Computed properties of AsSbSe3 (R3m)

AsSbSe3 was derived from BiSbSe3 (R3m; itself made from Sb2Te3 by substitution) by replacing Bi by As.

Structure relaxed by PBE+D3(BJ) in the program VASP. Also run on that structure: r2SCAN (VASP). Relaxed separately: the machine-learned potential PET-OMAD-S+D3(BJ).

Computing times, on virtual CPUs of a shared server
Method | k-points | One run
PBE+D3(BJ) (VASP) | 8×8×8 | 61 s on 1 CPU
r2SCAN (VASP) | 8×8×8 | 3.4 min on 1 CPU
HSE06 (VASP) | 4×4×4 | 8.8 min on 1 CPU
PET-OMAD-S+D3(BJ) | n/a | under 1 s on 1 CPU
One run is the wall time to compute the 5-atom cell from scratch, at fixed geometry with those k-points, plus any analysis of its bands, orbitals and charges, which differs between methods.

In r2SCAN, the conduction edge lies off the points of symmetry and was only roughly located, which at times puts the electron mass 10% or more off.

The crystal is trigonal (R3m). Its primitive cell in JSON:
{"lattice_angstrom": [[-3.898, 0.0, 0.0], [1.949, -3.3757, 0.0], [1.949, 1.1252, 9.1934]], "species": ["Se", "Se", "Se", "Sb", "As"], "fractional": [[0.4326, 0.2163, 0.649], [0.5806, 0.7903, 0.371], [0.9903, 0.9952, 0.9855], [0.7955, 0.3977, 0.1932], [0.2009, 0.6005, 0.8014]]}

Sb has 6 Se at 2.78 to 2.95 Å; As has 6 Se at 2.65 to 2.82 Å.

Property | PBE+D3(BJ) | PET-OMAD-S+D3(BJ) | r2SCAN
Band gap (eV) | 0.29 | n/a | 0.36
Formation energy (eV/atom) | −0.191 | −0.181 | n/a
Volume per atom (Å³) | 24.19 | 22.80 | n/a
Bulk modulus (GPa) | 43 | 53 | n/a
Harmonic-mean electron mass (m_e) | n/a | n/a | 0.175
Harmonic-mean hole mass (m_e) | n/a | n/a | 0.45
Shear modulus (GPa) | 29 | 29 | n/a
Highest TO phonon at Γ (cm⁻¹) | 226 | 227 | n/a

The PBE+D3(BJ) gap is so narrow that the bands may be crossed or inverted.

At 0 K, PBE+D3(BJ) finds no imaginary vibration at the zone centre.